Crystal record: Mo3PtS8 (P-6m2)

This crystal was built from Mo3VS8 (P-6m2; itself made from MoS2 by substitution) by replacing V by Pt.

Structure relaxed by PBE+D3(BJ) in the program GPAW.

Computing times, on virtual CPUs of a shared server
Method | k-points | One run
PBE+D3(BJ) (GPAW) | 11×11×1 | 86 s on 4 CPUs
r2SCAN+rVV10 (VASP) | 11×11×1 | not given
One run is the wall time to compute the 12-atom cell from scratch, at fixed geometry with those k-points, plus any analysis of its bands, orbitals and charges, which differs between methods.

The density of states is a broadened average over interpolated bands, and can be 20% or more from the value at the Fermi level itself. The formation energy's elemental references include the S8 molecule.

data_Mo3PtS8
_symmetry_space_group_name_H-M 'P-6m2'
_symmetry_Int_Tables_number 187
_cell_length_a 3.184
_cell_length_b 3.184
_cell_length_c 23.918
_cell_angle_alpha 90
_cell_angle_beta 90
_cell_angle_gamma 120
loop_
_atom_site_label
_atom_site_fract_x
_atom_site_fract_y
_atom_site_fract_z
S1 0.6667 0.3333 0.1839
S2 0.3333 0.6667 0.066
S3 0.6667 0.3333 0.3139
S4 0.3333 0.6667 0.435
Pt1 0.6667 0.3333 0
Mo1 0.3333 0.6667 0.2489
Mo2 0.6667 0.3333 0.5

Method | Formation energy (eV/atom) | Volume per atom (Å³) | Density of states within 0.4 eV of E_F (states/eV per atom)
PBE+D3(BJ) | −0.700 | 17.50 | 0.25

It has no band gap in PBE+D3(BJ), and the states at the Fermi level are mainly Pt d and S p.